Crystal record: Ca2Pd3Bi (R-3m)

The starting structure is a calculated one from the Alexandria database (agm005686081).

We optimised the atoms and lattice with plane-wave r2SCAN in our DFT code, keeping the symmetry. For comparison we relaxed it with PBEsol (our DFT code), the machine-learned potential PET-OMat-S and the hybrid HSE06 (our DFT code).

Computing times, on virtual CPUs of a shared AMD EPYC server
Method | k-points | One run
r2SCAN (our DFT code) | 9×9×9 | 68 s on 1 CPU
r2SCAN (VASP) | 9×9×9 | not given
PBEsol (our DFT code) | 9×9×9 | 54 s on 1 CPU
r2SCAN+SOC (our DFT code) | 9×9×9 | 97 s on 2 CPUs
MS-B86bl (VASP) | 9×9×9 | not given
HSE06 (our DFT code) | 9×9×9 | 65 s on 12 CPUs
PET-OMat-S | n/a | under 1 s on 1 CPU
One run is the wall time to compute the 6-atom cell from scratch, at fixed geometry with those k-points, plus any analysis of its bands, orbitals and charges, which differs between methods.

HSE06 tends to make a metal's bands too wide and its moments too large, so a GGA is often nearer to measurement. The density of states is a broadened average over interpolated bands, and can be 20% or more from the value at the Fermi level itself. The k-mesh alone can make changes of about 3% in the density of states, so its trend here is hardly resolved.

data_Ca2Pd3Bi
_symmetry_space_group_name_H-M 'R-3m'
_symmetry_Int_Tables_number 166
_cell_length_a 5.688
_cell_length_b 5.688
_cell_length_c 13.566
_cell_angle_alpha 90
_cell_angle_beta 90
_cell_angle_gamma 120
loop_
_atom_site_label
_atom_site_fract_x
_atom_site_fract_y
_atom_site_fract_z
Ca1 0 0 0.3773
Pd1 0 0.5 0.5
Bi1 0 0 0

Formation energy (eV/atom): r2SCAN gives −0.687, PBEsol gives −0.662, PET-OMat-S gives −0.648, HSE06 gives −0.795
Bulk modulus (GPa): PBEsol gives 88, PET-OMat-S gives 75, HSE06 gives 76
Density of states within 0.4 eV of E_F (states/eV per atom): r2SCAN gives 0.43, PBEsol gives 0.46, HSE06 gives 0.40
Shear modulus (GPa): PBEsol gives 34, PET-OMat-S gives 23, HSE06 gives 27

At 0 K, PBEsol finds no imaginary vibration at the zone centre.